Relaxed structures: LiCo6Ge6

Films of LiCo6Ge6 with (10-11) faces were cut to different thicknesses. Each has the bulk's composition, and bare surfaces. The in-plane lattice was held at the bulk's, and all atoms relaxed.

LiCo6Ge6 (P6/mmm), relaxed in PBEsol:
{"group": "P6/mmm", "cell": {"a": 4.971, "c": 7.582}, "sites": [["Co", "6i", 0, 0.5, 0.2498], ["Ge", "2c", "1/3", "2/3", 0], ["Ge", "2d", "1/3", "2/3", 0.5], ["Ge", "2e", 0, 0, 0.3309], ["Li", "1a", 0, 0, 0]]}

LiCo6Ge6 (P6/mmm), relaxed in r2SCAN:
{"group": "P6/mmm", "cell": {"a": 5.005, "c": 7.556}, "sites": [["Co", "6i", 0, 0.5, 0.2502], ["Ge", "2c", "1/3", "2/3", 0], ["Ge", "2d", "1/3", "2/3", 0.5], ["Ge", "2e", 0, 0, 0.331], ["Li", "1a", 0, 0, 0]]}

The (10-11) surface of LiCo6Ge6 (P6/mmm), 3.7 Å film, relaxed in PBEsol:
13
Lattice="4.9712 0 0 -2.4856 8.719 0 0 0 15.4958" pbc="T T F"
Ge 2.486 3.452 5.657
Co 0 2.993 6.111
Ge 0 0.918 6.978
Co -1.245 4.701 7.155
Co 1.245 4.701 7.155
Ge 0 6.628 7.311
Li 2.486 2.126 7.748
Ge 2.486 6.343 8.185
Co -1.24 8.27 8.341
Co 1.24 8.27 8.341
Ge 0 3.333 8.518
Co 0 1.258 9.384
Ge 2.486 0.8 9.838

The (10-11) surface of LiCo6Ge6 (P6/mmm), 3.7 Å film, relaxed in r2SCAN:
13
Lattice="5.0053 0 0 -2.5026 8.7111 0 0 0 15.4958" pbc="T T F"
Ge 2.503 3.473 5.654
Co 0 2.986 6.105
Ge 0 0.914 6.985
Co -1.25 4.697 7.155
Co 1.25 4.697 7.155
Ge 0 6.622 7.317
Li 2.503 2.124 7.748
Ge 2.503 6.337 8.179
Co -1.252 8.262 8.341
Co 1.252 8.262 8.341
Ge 0 3.334 8.51
Co 0 1.262 9.391
Ge 2.503 0.774 9.842

The (10-11) surface of LiCo6Ge6 (P6/mmm), 7.5 Å film, relaxed in PBEsol:
26
Lattice="4.9712 0 0 -2.4856 8.719 0 0 0 19.2396" pbc="T T F"
Ge 0 1.343 6.452
Ge 2.486 4.223 6.641
Co 0 3.676 6.793
Ge 0 6.1 6.885
Co -1.131 8.241 7.028
Co 1.131 8.241 7.028
Li 2.486 1.967 7.687
Ge 2.486 6.804 8.225
Co -1.236 4.829 8.637
Co 1.236 4.829 8.637
Co 0 0.468 8.773
Ge 0 2.818 8.98
Ge 0 8.692 9.135
Ge 0 6.404 10.104
Ge 2.486 3.559 10.259
Co 2.486 5.909 10.466
Co 1.25 1.549 10.602
Co 3.721 1.549 10.602
Ge 2.486 8.292 11.014
Li 0 4.41 11.552
Co -1.131 6.855 12.212
Co 1.131 6.855 12.212
Ge 2.486 0.278 12.355
Co 2.486 2.701 12.446
Ge 0 2.154 12.599
Ge 2.486 5.035 12.787

The (10-11) surface of LiCo6Ge6 (P6/mmm), 11.2 Å film, relaxed in PBEsol:
39
Lattice="4.9712 0 0 -2.4856 8.719 0 0 0 22.9834" pbc="T T F"
Ge 0 1.334 6.415
Ge 2.486 4.24 6.7
Co 0 3.681 6.795
Ge 0 6.091 6.89
Co -1.133 8.216 7
Co 1.133 8.216 7
Li 2.486 1.914 7.588
Ge 2.486 6.815 8.264
Co 0 0.486 8.711
Co -1.225 4.854 8.664
Co 1.225 4.854 8.664
Ge 0 2.822 8.949
Ge 0 8.671 9.103
Ge 2.486 3.533 10.222
Ge 0 6.417 10.24
Co 2.486 5.895 10.523
Co 1.231 1.56 10.565
Co 3.74 1.56 10.565
Ge 2.486 8.242 10.87
Li 0 4.252 11.492
Ge 2.486 0.261 12.113
Co -1.231 6.943 12.418
Co 1.231 6.943 12.418
Co 2.486 2.608 12.461
Ge 0 2.086 12.743
Ge 2.486 4.97 12.761
Ge 2.486 8.551 13.88
Ge 0 5.681 14.034
Co 1.225 3.649 14.319
Co 3.746 3.649 14.319
Co 0 8.017 14.272
Ge 2.486 1.688 14.719
Li 2.486 6.589 15.395
Co 1.133 0.287 15.983
Co 3.839 0.287 15.983
Ge 0 2.412 16.093
Co 0 4.822 16.188
Ge 2.486 4.263 16.283
Ge 0 7.169 16.569
